Magnetic moments of SrCo3Ni6As5 (P63/mmc)

The starting structure is that of BaNi9As5 (P63/mmc), with the Ni on one of its sites replaced by Co, and Ba replaced by Sr.

Method
VASP relaxed the atoms and the lattice in PBE, with PBE PAW potentials (Co, Ni_pv, As, Sr_sv), a 520 eV cutoff, Gaussian smearing of 0.1 eV and 5×5×3 k-points along the computed cell's own vectors. The spins are collinear and spin–orbit coupling is left out, so no moment has an orbital part. An atom's moment is the part within a sphere round it, so the atoms' moments needn't add up to the cell's.

Computing times, on virtual CPUs of a shared Intel Xeon server
Method | k-points | Work | Runs | Total CPU time
PBE (VASP) | 5×5×3 | 1 cell of 30 atoms, relaxed | 2 | 3.2 h
A total includes any relaxation, mostly from another method's geometry, and further runs for band edges, spin states, other properties or references, whose cells and meshes can differ.

The PBE formation energy is against the pure elements, each relaxed by the same method, and has no fitted corrections. In a test on known compounds, such values lay typically 0.05 eV per atom from measured enthalpies, and over 0.18 in one case of ten. It doesn't show whether the crystal is stable against other compounds.

Structure
The crystal is hexagonal, P63/mmc (No. 194), with a = 6.794 Å, c = 10.910 Å. These and the sites are of the conventional cell, and the computed one has 30 atoms.

Element | Site | Position | Spin moment in PBE (μB)
Co | 6h | 0.2072, 0.4144, 1/4 | 0.00
Ni | 12k | 0.5376, 0.0753, 0.1084 | 0.00
As | 6h | 0.3310, 0.1655, 1/4 | 0.00
As | 4f | 1/3, 2/3, 0.0668 | 0.00
Sr | 2a | 0, 0, 0 | 0.00

Results
Net spin moment of the 30-atom cell: PBE gives 0.00 μB
Formation energy: PBE gives −0.397 eV/atom
Volume: PBE gives 14.53 Å³ per atom

In PBE the state given has no atom with a moment of 0.1 μB or more, and no gap or one of under 0.1 eV. Its spins started with sizes of 2.5 μB on Co and 1.5 μB on Ni. The crystal was relaxed from a start with parallel spins. No antiparallel start was tried, and one might keep its moments. The relaxation kept the symmetry of the atoms and their starting spins. Any distortions of under 0.02 Å were then averaged out.